W3Al8 (C2/m)

This crystal was derived from Mo3Al8 (C2/m) by replacing Mo by W.

How was it computed?
VASP relaxed the cell in r2SCAN, with PBE PAW potentials (Al, W_sv), a 450 eV cutoff, Gaussian smearing of 0.1 eV. A copy was also relaxed with PBEsol (GPAW).

Computing times, on virtual CPUs of a shared Intel Xeon server
Method | k-points | One run
r2SCAN (VASP) | 9×9×3 | not given
r2SCAN (GPAW) | 9×9×3 | 3 min on 8 CPUs
PBEsol (GPAW) | 9×9×3 | 2 min on 4 CPUs
LAK (VASP) | 9×9×3 | not given
TM (VASP) | 9×9×3 | not given
One run is the wall time to compute the 11-atom cell from scratch, at fixed geometry with those k-points, plus any analysis of its bands, orbitals and charges, which differs between methods.

The density of states is a broadened average over interpolated bands, and can be 20% or more from the value at the Fermi level itself.

Where are the atoms?
The crystal is monoclinic (C2/m). Its primitive cell in POSCAR format:
W3Al8
1.0
4.5522 -1.8282 -0.0073
4.5522 1.8282 -0.0073
-1.8961 0 9.8356
Al W
8 3
Direct
0.1857 0.1857 0.2764
0.8143 0.8143 0.7236
0.2721 0.2721 0.91
0.7279 0.7279 0.09
0.3669 0.3669 0.5429
0.6331 0.6331 0.4571
0.461 0.461 0.1802
0.539 0.539 0.8198
0 0 0
0.0948 0.0948 0.6575
0.9052 0.9052 0.3425

What does the calculation predict?
Formation energy (eV/atom): r2SCAN gives −0.211, PBEsol gives −0.157
Volume per atom (Å³): r2SCAN gives 14.88, PBEsol gives 14.91
Density of states within 0.4 eV of E_F (states/eV per atom): r2SCAN gives 0.18, PBEsol gives 0.21

It has no band gap in r2SCAN, and the states at the Fermi level are mainly W d. The machine-learned potential SevenNet-l3i5 has no result, as it relaxes the crystal to another structure. The force field EAM has no result, as it relaxes the crystal to another structure.